Relaxed structures: InAlAsSb

Biaxial strain was applied to InAlAsSb in the (0001) plane. Positive strain is tensile. Indices refer to the conventional cell of the ordered crystal (R3m). The atoms and the rest of the lattice relaxed, so that the only stress is the imposed one.

InAlAsSb (R3m), -1.2% biaxial strain in the (0001) plane, relaxed in PBE (VASP):
{"group": "R3m", "cell": {"a": 4.344, "c": 21.545}, "sites": [["Al", "3a", 0, 0, 0.0051], ["As", "3a", 0, 0, 0.12], ["In", "3a", 0, 0, 0.4961], ["Sb", "3a", 0, 0, 0.6288]]}

InAlAsSb (R3m), -2.4% biaxial strain in the (0001) plane, relaxed in PBE (VASP):
{"group": "R3m", "cell": {"a": 4.291, "c": 21.687}, "sites": [["Al", "3a", 0, 0, 0.9945], ["As", "3a", 0, 0, 0.8804], ["In", "3a", 0, 0, 0.5034], ["Sb", "3a", 0, 0, 0.3717]]}

InAlAsSb (R3m), -3.6% biaxial strain in the (0001) plane, relaxed in PBE (VASP):
{"group": "R3m", "cell": {"a": 4.238, "c": 21.837}, "sites": [["Al", "3a", 0, 0, 0.0059], ["As", "3a", 0, 0, 0.1191], ["In", "3a", 0, 0, 0.4972], ["Sb", "3a", 0, 0, 0.6277]]}

InAlAsSb (R3m), -3.6% biaxial strain in the (0001) plane, other dimensions held, relaxed in PBE (VASP):
{"group": "R3m", "cell": {"a": 4.238, "c": 21.408}, "sites": [["Al", "3a", 0, 0, 0.0055], ["As", "3a", 0, 0, 0.1196], ["In", "3a", 0, 0, 0.4968], ["Sb", "3a", 0, 0, 0.6281]]}
